Relaxed structures: Na2Si2O5

In Na2Si2O5, every Na atom was replaced by Li or K. Each began in the structure of Na2Si2O5, and the atoms and the lattice relaxed within its symmetry.

Na2Si2O5 (I41/a), unstable to distortion according to a learned potential, relaxed in PBEsol (Quantum ESPRESSO):
{"group": "I4_1/a", "origin": 2, "cell": {"a": 12.324, "c": 7.014}, "sites": [["Na", "16f", 0.0863, 0.4097, 0.9752], ["O", "8d", 0, 0, 0.5], ["O", "16f", 0.1196, 0.1113, 0.9603], ["O", "16f", 0.1705, 0.4312, 0.6608], ["Si", "16f", 0.1219, 0.4605, 0.4486]]}

Li2Si2O5 (I41/a), unstable to distortion according to a learned potential, relaxed in PBEsol (Quantum ESPRESSO):
{"group": "I4_1/a", "origin": 2, "cell": {"a": 12.025, "c": 7.543}, "sites": [["Li", "16f", 0.0547, 0.3372, 0.0069], ["O", "8d", 0, 0, 0.5], ["O", "16f", 0.0646, 0.3521, 0.2578], ["O", "16f", 0.1587, 0.0539, 0.7202], ["Si", "16f", 0.104, 0.4503, 0.3871]]}
